Relaxed structures: Ag2CuAsTe4

Biaxial strain was applied to Ag2CuAsTe4 in the (110) plane. Positive strain is tensile. The atoms and the rest of the lattice relaxed, so that the only stress is the imposed one.

Ag2CuAsTe4 (I-4), relaxed in HSE06 (our DFT code):
{"group": "I-4", "cell": {"a": 6.35, "c": 11.871}, "sites": [["Ag", "2a", 0, 0, 0], ["Ag", "2d", 0, 0.5, 0.75], ["As", "2c", 0, 0.5, 0.25], ["Cu", "2b", 0, 0, 0.5], ["Te", "8g", 0.2221, 0.7476, 0.3796]]}

Ag2CuAsTe4 (I-4), relaxed in HISS (our DFT code):
{"group": "I-4", "cell": {"a": 6.331, "c": 11.831}, "sites": [["Ag", "2a", 0, 0, 0], ["Ag", "2d", 0, 0.5, 0.75], ["As", "2c", 0, 0.5, 0.25], ["Cu", "2b", 0, 0, 0.5], ["Te", "8g", 0.2203, 0.7456, 0.3787]]}

Ag2CuAsTe4 (I-4), relaxed in LDA (CP2K):
{"group": "I-4", "cell": {"a": 6.199, "c": 11.921}, "sites": [["Ag", "2a", 0, 0, 0], ["Ag", "2d", 0, 0.5, 0.75], ["As", "2c", 0, 0.5, 0.25], ["Cu", "2b", 0, 0, 0.5], ["Te", "8g", 0.2337, 0.7594, 0.382]]}

Ag2CuAsTe4 (I-4), -1% biaxial strain in the (110) plane, relaxed in r2SCAN (our DFT code):
{"group": "C2", "cell": {"a": 8.852, "b": 11.774, "c": 6.317, "beta": 134.38}, "sites": [["Ag", "2a", 0, 0.0027, 0], ["Ag", "2b", 0, 0.2506, 0.5], ["As", "2b", 0, 0.7507, 0.5], ["Cu", "2a", 0, 0.5008, 0], ["Te", "4c", 0.226, 0.6174, 0.4714], ["Te", "4c", 0.2463, 0.3802, 0.0195]]}

Ag2CuAsTe4 (I-4), -1% biaxial strain in the (110) plane, relaxed in PBEsol (our DFT code):
{"group": "C2", "cell": {"a": 8.711, "b": 11.772, "c": 6.219, "beta": 134.34}, "sites": [["Ag", "2a", 0, 0.0023, 0], ["Ag", "2b", 0, 0.2505, 0.5], ["As", "2b", 0, 0.751, 0.5], ["Cu", "2a", 0, 0.5011, 0], ["Te", "4c", 0.2317, 0.6165, 0.4736], ["Te", "4c", 0.2416, 0.381, 0.0085]]}

Ag2CuAsTe4 (I-4), -1% biaxial strain in the (110) plane, relaxed in HSE06 (our DFT code):
{"group": "C2", "cell": {"a": 8.889, "b": 11.757, "c": 6.343, "beta": 134.42}, "sites": [["Ag", "2a", 0, 0.0023, 0], ["Ag", "2b", 0, 0.2503, 0.5], ["As", "2b", 0, 0.7506, 0.5], ["Cu", "2a", 0, 0.5012, 0], ["Te", "4c", 0.2224, 0.6191, 0.4741], ["Te", "4c", 0.2471, 0.8788, 0.9692]]}

Ag2CuAsTe4 (I-4), -1% biaxial strain in the (110) plane, relaxed in HISS (our DFT code):
{"group": "C2", "cell": {"a": 8.864, "b": 11.711, "c": 6.326, "beta": 134.43}, "sites": [["Ag", "2a", 0, 0.0022, 0], ["Ag", "2b", 0, 0.2504, 0.5], ["As", "2b", 0, 0.7505, 0.5], ["Cu", "2a", 0, 0.5013, 0], ["Te", "4c", 0.2209, 0.6198, 0.4743], ["Te", "4c", 0.2453, 0.878, 0.9654]]}

Ag2CuAsTe4 (I-4), -1% biaxial strain in the (110) plane, relaxed in LDA (CP2K):
{"group": "C2", "cell": {"a": 8.679, "b": 11.799, "c": 6.195, "beta": 134.31}, "sites": [["Ag", "2a", 0, 0.0025, 0], ["Ag", "2b", 0, 0.2505, 0.5], ["As", "2b", 0, 0.7511, 0.5], ["Cu", "2a", 0, 0.501, 0], ["Te", "4c", 0.2326, 0.6166, 0.4736], ["Te", "4c", 0.2405, 0.3809, 0.0058]]}

Ag2CuAsTe4 (I-4), +1% biaxial strain in the (110) plane, relaxed in r2SCAN (our DFT code):
{"group": "C2", "cell": {"a": 8.854, "b": 12.012, "c": 6.318, "beta": 134.39}, "sites": [["Ag", "2a", 0, 0.9975, 0], ["Ag", "2b", 0, 0.7493, 0.5], ["As", "2b", 0, 0.2495, 0.5], ["Cu", "2a", 0, 0.4992, 0], ["Te", "4c", 0.2261, 0.3822, 0.4713], ["Te", "4c", 0.2464, 0.6201, 0.0199]]}

Ag2CuAsTe4 (I-4), +1% biaxial strain in the (110) plane, relaxed in PBEsol (our DFT code):
{"group": "C2", "cell": {"a": 8.706, "b": 12.009, "c": 6.215, "beta": 134.36}, "sites": [["Ag", "2a", 0, 0.9978, 0], ["Ag", "2b", 0, 0.7494, 0.5], ["As", "2b", 0, 0.2492, 0.5], ["Cu", "2a", 0, 0.4989, 0], ["Te", "4c", 0.232, 0.3831, 0.4736], ["Te", "4c", 0.2414, 0.6192, 0.0082]]}

Ag2CuAsTe4 (I-4), +1% biaxial strain in the (110) plane, relaxed in HSE06 (our DFT code):
{"group": "C2", "cell": {"a": 8.901, "b": 11.995, "c": 6.351, "beta": 134.44}, "sites": [["Ag", "2a", 0, 0.9979, 0], ["Ag", "2b", 0, 0.7499, 0.5], ["As", "2b", 0, 0.2494, 0.5], ["Cu", "2a", 0, 0.4989, 0], ["Te", "4c", 0.222, 0.3802, 0.4741], ["Te", "4c", 0.2467, 0.1217, 0.9683]]}

Ag2CuAsTe4 (I-4), +1% biaxial strain in the (110) plane, relaxed in HISS (our DFT code):
{"group": "C2", "cell": {"a": 8.877, "b": 11.948, "c": 6.334, "beta": 134.45}, "sites": [["Ag", "2a", 0, 0.9979, 0], ["Ag", "2b", 0, 0.7499, 0.5], ["As", "2b", 0, 0.2495, 0.5], ["Cu", "2a", 0, 0.4989, 0], ["Te", "4c", 0.2204, 0.3794, 0.4744], ["Te", "4c", 0.2448, 0.1225, 0.9645]]}

Ag2CuAsTe4 (I-4), +1% biaxial strain in the (110) plane, relaxed in LDA (CP2K):
{"group": "C2", "cell": {"a": 8.67, "b": 12.037, "c": 6.189, "beta": 134.32}, "sites": [["Ag", "2a", 0, 0.9977, 0], ["Ag", "2b", 0, 0.7494, 0.5], ["As", "2b", 0, 0.2491, 0.5], ["Cu", "2a", 0, 0.4991, 0], ["Te", "4c", 0.233, 0.3831, 0.4736], ["Te", "4c", 0.2402, 0.6193, 0.0055]]}

Ag2CuAsTe4 (I-4), +2% biaxial strain in the (110) plane, relaxed in r2SCAN (our DFT code):
{"group": "C2", "cell": {"a": 8.771, "b": 12.131, "c": 6.315, "beta": 133.78}, "sites": [["Ag", "2a", 0, 0.995, 0], ["Ag", "2b", 0, 0.7487, 0.5], ["As", "2b", 0, 0.2491, 0.5], ["Cu", "2a", 0, 0.4987, 0], ["Te", "4c", 0.2258, 0.383, 0.4703], ["Te", "4c", 0.2471, 0.6212, 0.0201]]}

Ag2CuAsTe4 (I-4), +2% biaxial strain in the (110) plane, relaxed in PBEsol (our DFT code):
{"group": "C2", "cell": {"a": 8.614, "b": 12.128, "c": 6.208, "beta": 133.7}, "sites": [["Ag", "2a", 0, 0.9955, 0], ["Ag", "2b", 0, 0.7488, 0.5], ["As", "2b", 0, 0.2485, 0.5], ["Cu", "2a", 0, 0.4982, 0], ["Te", "4c", 0.2315, 0.3841, 0.4728], ["Te", "4c", 0.2413, 0.6204, 0.0072]]}

Ag2CuAsTe4 (I-4), +2% biaxial strain in the (110) plane, relaxed in HSE06 (our DFT code):
{"group": "C2", "cell": {"a": 8.829, "b": 12.114, "c": 6.355, "beta": 133.9}, "sites": [["Ag", "2a", 0, 0.9958, 0], ["Ag", "2b", 0, 0.7499, 0.5], ["As", "2b", 0, 0.249, 0.5], ["Cu", "2a", 0, 0.4981, 0], ["Te", "4c", 0.222, 0.3807, 0.4736], ["Te", "4c", 0.2455, 0.1229, 0.9666]]}

Ag2CuAsTe4 (I-4), +2% biaxial strain in the (110) plane, relaxed in HISS (our DFT code):
{"group": "C2", "cell": {"a": 8.804, "b": 12.066, "c": 6.337, "beta": 133.9}, "sites": [["Ag", "2a", 0, 0.9958, 0], ["Ag", "2b", 0, 0.75, 0.5], ["As", "2b", 0, 0.249, 0.5], ["Cu", "2a", 0, 0.4981, 0], ["Te", "4c", 0.2201, 0.3798, 0.4738], ["Te", "4c", 0.2435, 0.1238, 0.9627]]}

Ag2CuAsTe4 (I-4), +2% biaxial strain in the (110) plane, relaxed in LDA (CP2K):
{"group": "C2", "cell": {"a": 8.574, "b": 12.156, "c": 6.181, "beta": 133.66}, "sites": [["Ag", "2a", 0, 0.9957, 0], ["Ag", "2b", 0, 0.7487, 0.5], ["As", "2b", 0, 0.2484, 0.5], ["Cu", "2a", 0, 0.4981, 0], ["Te", "4c", 0.2326, 0.3841, 0.4732], ["Te", "4c", 0.2398, 0.6205, 0.004]]}

Ag2CuAsTe4 (I-4), +2% biaxial strain in the (110) plane, other dimensions held, relaxed in r2SCAN (our DFT code):
{"group": "C2", "cell": {"a": 8.941, "b": 12.131, "c": 6.386, "beta": 134.43}, "sites": [["Ag", "2a", 0, 0.0021, 0], ["Ag", "2b", 0, 0.7503, 0.5], ["As", "2b", 0, 0.2506, 0.5], ["Cu", "2a", 0, 0.5009, 0], ["Te", "4c", 0.2255, 0.38, 0.9786], ["Te", "4c", 0.246, 0.6181, 0.4712]]}

Ag2CuAsTe4 (I-4), +2% biaxial strain in the (110) plane, other dimensions held, relaxed in PBEsol (our DFT code):
{"group": "C2", "cell": {"a": 8.799, "b": 12.128, "c": 6.285, "beta": 134.43}, "sites": [["Ag", "2a", 0, 0.0019, 0], ["Ag", "2b", 0, 0.7505, 0.5], ["As", "2b", 0, 0.2507, 0.5], ["Cu", "2a", 0, 0.501, 0], ["Te", "4c", 0.2325, 0.3809, 0.9909], ["Te", "4c", 0.2419, 0.617, 0.4736]]}

Ag2CuAsTe4 (I-4), +2% biaxial strain in the (110) plane, other dimensions held, relaxed in HSE06 (our DFT code):
{"group": "C2", "cell": {"a": 8.978, "b": 12.114, "c": 6.412, "beta": 134.43}, "sites": [["Ag", "2a", 0, 0.998, 0], ["Ag", "2b", 0, 0.7503, 0.5], ["As", "2b", 0, 0.2493, 0.5], ["Cu", "2a", 0, 0.4989, 0], ["Te", "4c", 0.2209, 0.3798, 0.4741], ["Te", "4c", 0.2455, 0.122, 0.9657]]}

Ag2CuAsTe4 (I-4), +2% biaxial strain in the (110) plane, other dimensions held, relaxed in HISS (our DFT code):
{"group": "C2", "cell": {"a": 8.953, "b": 12.066, "c": 6.395, "beta": 134.43}, "sites": [["Ag", "2a", 0, 0.0021, 0], ["Ag", "2b", 0, 0.7498, 0.5], ["As", "2b", 0, 0.2506, 0.5], ["Cu", "2a", 0, 0.5011, 0], ["Te", "4c", 0.2184, 0.3772, 0.9618], ["Te", "4c", 0.245, 0.121, 0.5258]]}

Ag2CuAsTe4 (I-4), +2% biaxial strain in the (110) plane, other dimensions held, relaxed in LDA (CP2K):
{"group": "C2", "cell": {"a": 8.767, "b": 12.156, "c": 6.262, "beta": 134.43}, "sites": [["Ag", "2a", 0, 0.0018, 0], ["Ag", "2b", 0, 0.7506, 0.5], ["As", "2b", 0, 0.2507, 0.5], ["Cu", "2a", 0, 0.501, 0], ["Te", "4c", 0.2343, 0.3809, 0.9941], ["Te", "4c", 0.2408, 0.617, 0.4739]]}
